VWIrRh5 (Amm2)

This crystal was modelled from W2IrRh5 (Amm2) by replacing 50% of the W by V in an ordered pattern.

Method
r2SCAN: meta-GGA DFT (our DFT code), gave the structure
HSE06: hybrid DFT (our DFT code), relaxed for itself
RPA@r2SCAN: random-phase approximation (VASP), at the r2SCAN geometry

Computing times, on virtual CPUs of a shared AMD EPYC server
Method | k-points | One run
r2SCAN (our DFT code) | 8×8×8 | 85 s on 1 CPU
r2SCAN+rVV10 (VASP) | 8×8×8 | not given
MS-B86bl (VASP) | 8×8×8 | not given
HSE12s (our DFT code) | 7×7×7 | 3.3 min on 6 CPUs
HSE06 (our DFT code) | 7×7×7 | 61 s on 6 CPUs
RPA@r2SCAN (VASP) | n/a | not given
One run is the wall time to compute the 8-atom cell from scratch, at fixed geometry with those k-points, plus any analysis of its bands, orbitals and charges, which differs between methods. The RPA's time for a cell covers about twenty starts of its program, on the primitive cell and several k-meshes, which count as one run.

The RPA's numerical error is about 5 meV per atom in a crystal with a clear gap and 15 in one without, or at times three times that, so it doesn't resolve smaller differences. HSE06 tends to make a metal's bands too wide and its moments too large, so a GGA is often nearer to measurement. The density of states is a broadened average over interpolated bands, and can be 20% or more from the value at the Fermi level itself.

Structure
The crystal is orthorhombic (Amm2). Its primitive cell in JSON:
{"lattice_angstrom": [[4.3201, 0.0, 0.0], [0.0, 2.7134, 4.7122], [0.0, -2.7134, 4.7122]], "species": ["Rh", "Rh", "Rh", "Rh", "Rh", "V", "W", "Ir"], "fractional": [[0.0, 0.4998, 0.4998], [0.0, 0.0008, 0.4998], [0.0, 0.4998, 0.0008], [0.5, 0.1646, 0.6682], [0.5, 0.6682, 0.1646], [0.0, 0.0008, 0.0008], [0.5, 0.6653, 0.6653], [0.5, 0.1654, 0.1654]]}

Stability
At 0 K, PBEsol in our DFT code finds no imaginary vibration at the zone centre. Its r2SCAN energy of mixing from W2IrRh5 and V2IrRh5 in the Amm2 structure is −4 meV/atom. In RPA@r2SCAN (VASP), at the r2SCAN geometry, this crystal's energy of mixing from W2IrRh5 and V2IrRh5 in the Amm2 structure is −8.0 meV/atom. Between two structures, the frozen 4f shell of W can add up to 5 meV per atom for each 1% by which their volumes differ.

Properties
Method | Formation energy (eV/atom) | Volume per atom (Å³) | Bulk modulus (GPa) | Density of states within 0.4 eV of E_F (states/eV per atom)
r2SCAN | −0.380 | 13.81 | 307 | 0.64
HSE06 | −0.449 | 13.58 | 325 | 0.47
RPA@r2SCAN | −0.386 | n/a | n/a | n/a

It has no band gap in r2SCAN, and the states at the Fermi level are mainly Rh d. It has none in HSE12s or HSE06 either.